MgScCo4B4 (P4/mmm)

The starting structure is a calculated one, made by putting other elements into a structure from the Materials Project or the Crystallography Open Database and relaxing it with the learned potential PET-OMat.

r2SCAN: meta-GGA DFT, gave the structure
HSE06: hybrid DFT, relaxed for itself
PBEsol: plane-wave DFT, relaxed for itself

Computing times, on virtual CPUs of a shared AMD EPYC server
Method | k-points | One run
r2SCAN | 9×9×4 | 41 s on 1 CPU
PBEsol | 9×9×4 | 21 s on 1 CPU
r2SCAN+SOC | 9×9×4 | 77 s on 2 CPUs
HSE06 | 9×9×4 | 41 s on 4 CPUs
HISS | 9×9×4 | 42 s on 4 CPUs
PBEsol+DMFT (w2dynamics) | 14×14×6 | not given
One run is the wall time to compute the 10-atom cell from scratch, at fixed geometry with those k-points, plus any analysis of its bands, orbitals and charges, which differs between methods. DMFT's k-points and times are for primitive cells, which can have fewer atoms, and one run covers its bands and all the iterations of its loop.

The properties listed below are for a state with no moment on Co. The resistivity is only the part that phonons cause in a perfect, ordered crystal, by the Boltzmann equation with harmonic phonons and no thermal expansion. In tests, half of 74 compounds measured 1.1 to 2 times r2SCAN's value, or 1.2 to 2.1 times PBEsol's, in part from their defects. A quarter measured more, carbides often several times as much, and a few about a third less than was computed. The mean over directions is the inverse of the mean conductivity, and is near a polycrystal's value. HSE06 tends to make a metal's bands too wide and its moments too large, so a GGA is often nearer to measurement.

The crystal is tetragonal (P4/mmm). Its primitive cell in POSCAR format:
MgScCo4B4
1.0
3.4571 0 0
0 3.4571 0
0 0 8.2524
B Mg Sc Co
4 1 1 4
Direct
0 0 0.3808
0 0 0.6192
0.5 0.5 0.1247
0.5 0.5 0.8753
0.5 0.5 0.5
0 0 0
0 0.5 0.2539
0 0.5 0.7461
0.5 0 0.2539
0.5 0 0.7461

Property | Method and value
Formation energy (eV/atom) | r2SCAN gives −0.399, HSE06 gives −0.229, PBEsol gives −0.502
Volume per atom (Å³) | r2SCAN gives 9.86, HSE06 gives 9.77, PBEsol gives 9.74
Resistivity from phonons at 300 K (mean over directions), in μΩ cm | r2SCAN gives 25.2, PBEsol gives 23.9
Bulk modulus (GPa) | PBEsol gives 203

It has no band gap in r2SCAN. It has none in HSE06 or HISS either. Dynamical mean-field theory (PBEsol+DMFT in w2dynamics; U = 7.3 eV and J = 0.88 eV on Co d) describes the paramagnet at 600 K. Such results depend on U and J. The paramagnet is a Fermi liquid. It has a mass enhancement of 1.2 and no large unscreened d moment.

At 0 K, r2SCAN finds no imaginary vibration in a supercell of 320 atoms.